Crystal record: InGa4P2N2Sb (Imm2)

This crystal was derived from InGa4P4Sb (Imm2; itself made from GaP by substitution) by replacing 50% of the P by N in an ordered pattern.

How was it computed?
The geometry is from r2SCAN (VASP, 520 eV cutoff) under symmetry constraints. Values from PBEsol (VASP) and the machine-learned potential PET-OMat-S follow a separate relaxation.

Computing times, on virtual CPUs of a shared Intel Xeon server
Method | k-points | One run
r2SCAN (VASP) | 8×8×8 | 2.9 min on 8 CPUs
PBEsol (VASP) | 8×8×8 | 4.6 min on 4 CPUs
SCAN+rVV10 (VASP) | 8×8×8 | 4.7 min on 6 CPUs
HSE06 (VASP) | 5×5×5 | 79 min on 16 CPUs
PET-OMat-S | n/a | under 1 s on 1 CPU
One run is the wall time to compute the 10-atom cell from scratch, at fixed geometry with those k-points, plus any analysis of its bands, orbitals and charges, which differs between methods.

The formation energy's elemental references include orthorhombic P. The density of states is a broadened average over interpolated bands, and can be 20% or more from the value at the Fermi level itself.

Where are the atoms?
The crystal is orthorhombic (Imm2). Its primitive cell in POSCAR format:
InGa4P2N2Sb
1.0
0 -3.4785 0
0 0 5.3879
-9.8386 1.7393 2.694
N P Ga In Sb
2 2 4 1 1
Direct
0.8846 0.8622 0.7691
0.1154 0.6313 0.2309
0.297 0.4562 0.594
0.703 0.0502 0.406
0.3806 0.6789 0.7612
0.8082 0.1678 0.6163
0.1918 0.7841 0.3837
0.6194 0.4401 0.2388
0 0.8612 0
0.5 0.3178 0

What is known of its stability?
At 0 K, PET-OMat-S finds it unstable, with imaginary vibration in a supercell of 80 atoms (down to 26i cm⁻¹).

What does the calculation predict?
Method | Formation energy (eV/atom) | Volume per atom (Å³) | Bulk modulus (GPa) | Density of states within 0.4 eV of E_F (states/eV per atom)
r2SCAN | −0.210 | 18.44 | n/a | 0.15
PBEsol | −0.154 | 18.26 | n/a | 0.17
PET-OMat-S | −0.129 | 18.93 | 82 | n/a

It has no band gap in r2SCAN.